Relaxed structures: SnSi5C6

A uniaxial stress strained SnSi5C6 along [001]. Positive strain is tensile. Indices refer to the conventional cell of the ordered crystal (Cm). On the hexagonal axes of the simpler crystal in which Si and Sn aren't told apart, [001] is of the type <0001>. The atoms and the rest of the lattice relaxed, so that the only stress is the imposed one.

SnSi5C6 (Cm), -0.75% uniaxial strain along [001], relaxed in PBE (VASP):
{"group": "Cm", "cell": {"a": 16.556, "b": 3.168, "c": 5.171, "beta": 90.1}, "sites": [["C", "2a", 0.0567, 0.5, 0.1301], ["C", "2a", 0.1113, 0, 0.6285], ["C", "2a", 0.2217, 0, 0.131], ["C", "2a", 0.2658, 0.5, 0.634], ["C", "2a", 0.3881, 0.5, 0.084], ["C", "2a", 0.4576, 0, 0.6392], ["Si", "2a", 0.0598, 0.5, 0.5034], ["Si", "2a", 0.1113, 0, 0.003], ["Si", "2a", 0.2174, 0, 0.5044], ["Si", "2a", 0.2746, 0.5, 0], ["Si", "2a", 0.4475, 0, 0.9944], ["Sn", "2a", 0.3882, 0.5, 0.4979]]}

SnSi5C6 (Cm), +0.75% uniaxial strain along [001], relaxed in PBE (VASP):
{"group": "Cm", "cell": {"a": 16.528, "b": 3.164, "c": 5.249, "beta": 90.09}, "sites": [["C", "2a", 0.0566, 0.5, 0.1309], ["C", "2a", 0.1113, 0, 0.6292], ["C", "2a", 0.2217, 0, 0.1317], ["C", "2a", 0.266, 0.5, 0.6349], ["C", "2a", 0.3882, 0.5, 0.0846], ["C", "2a", 0.4574, 0, 0.6406], ["Si", "2a", 0.0597, 0.5, 0.5035], ["Si", "2a", 0.1113, 0, 0.003], ["Si", "2a", 0.2175, 0, 0.5043], ["Si", "2a", 0.2747, 0.5, 0.999], ["Si", "2a", 0.4475, 0, 0.993], ["Sn", "2a", 0.3884, 0.5, 0.4954]]}

SnSi5C6 (Cm), +1.5% uniaxial strain along [001], relaxed in PBE (VASP):
{"group": "Cm", "cell": {"a": 16.515, "b": 3.162, "c": 5.288, "beta": 90.09}, "sites": [["C", "2a", 0.0565, 0.5, 0.1312], ["C", "2a", 0.1113, 0, 0.6294], ["C", "2a", 0.2217, 0, 0.1319], ["C", "2a", 0.2661, 0.5, 0.6353], ["C", "2a", 0.3882, 0.5, 0.0848], ["C", "2a", 0.4573, 0, 0.6413], ["Si", "2a", 0.0596, 0.5, 0.5036], ["Si", "2a", 0.1113, 0, 0.0031], ["Si", "2a", 0.2176, 0, 0.5043], ["Si", "2a", 0.2747, 0.5, 0.9986], ["Si", "2a", 0.4474, 0, 0.9923], ["Sn", "2a", 0.3884, 0.5, 0.4942]]}

SnSi5C6 (Cm), +1.5% uniaxial strain along [001], other dimensions held, relaxed in PBE (VASP):
{"group": "Cm", "cell": {"a": 16.528, "b": 3.167, "c": 5.288, "beta": 90.15}, "sites": [["C", "2a", 0.0428, 0.5, 0.3588], ["C", "2a", 0.1117, 0, 0.9152], ["C", "2a", 0.2339, 0, 0.3648], ["C", "2a", 0.2783, 0.5, 0.8682], ["C", "2a", 0.3887, 0.5, 0.3706], ["C", "2a", 0.4435, 0, 0.8689], ["Si", "2a", 0.0526, 0.5, 0.0077], ["Si", "2a", 0.2253, 0, 0.0013], ["Si", "2a", 0.2824, 0.5, 0.4956], ["Si", "2a", 0.3887, 0.5, 0.9969], ["Si", "2a", 0.4404, 0, 0.4964], ["Sn", "2a", 0.1116, 0, 0.5056]]}
